Hf3Zr3C2N4 (Pm)

This crystal was derived from Hf3CN2 (P21/m; itself made from HfN by substitution) by replacing 50% of the Hf by Zr in an ordered pattern.

The geometry is from r2SCAN (VASP, 520 eV cutoff) under symmetry constraints. Values from the machine-learned potential PET-OMat-S follow a separate relaxation.

Computing times, on virtual CPUs of a shared Intel Xeon server
Method | k-points | One run
r2SCAN (VASP) | 6×10×4 | not given
r2SCAN (GPAW) | 6×10×4 | 13 min on 8 CPUs
revTPSS (VASP) | 6×10×4 | not given
PET-OMat-S | n/a | under 1 s on 1 CPU
One run is the wall time to compute the 12-atom cell from scratch, at fixed geometry with those k-points, plus any analysis of its bands, orbitals and charges, which differs between methods.

The formation energy's elemental references include diamond-cubic C. The density of states is a broadened average over interpolated bands, and can be 20% or more from the value at the Fermi level itself.

The crystal is monoclinic (Pm). Its primitive cell in fractional coordinates:
a, b, c = 5.632, 3.248, 7.948 Å; α, β, γ = 90°, 90.03°, 90°
C 0.5841 0.75 0.3313
C 0.4153 0.25 0.6689
N 0.2461 0.75 0.9982
N 0.0824 0.25 0.3289
N 0.9186 0.75 0.6715
N 0.7539 0.25 0.0011
Zr 0.5815 0.75 0.8319
Zr 0.2529 0.75 0.5003
Zr 0.9135 0.75 0.1684
Hf 0.4193 0.25 0.1692
Hf 0.0871 0.25 0.8313
Hf 0.7454 0.25 0.499

Property | Method and value
Formation energy (eV/atom) | r2SCAN gives −1.750, PET-OMat-S gives −1.573
Volume per atom (Å³) | r2SCAN gives 12.12, PET-OMat-S gives 12.21
Bulk modulus (GPa) | PET-OMat-S gives 236
Density of states within 0.4 eV of E_F (states/eV per atom) | r2SCAN gives 0.26

It has no band gap in r2SCAN, and the states at the Fermi level are mainly Zr d and Hf d.

At 0 K, PET-OMat-S finds no imaginary vibration in a supercell of 24 atoms. Its r2SCAN energy of mixing from Hf3CN2 and Zr3CN2 in the P21/m structure is +5 meV/atom.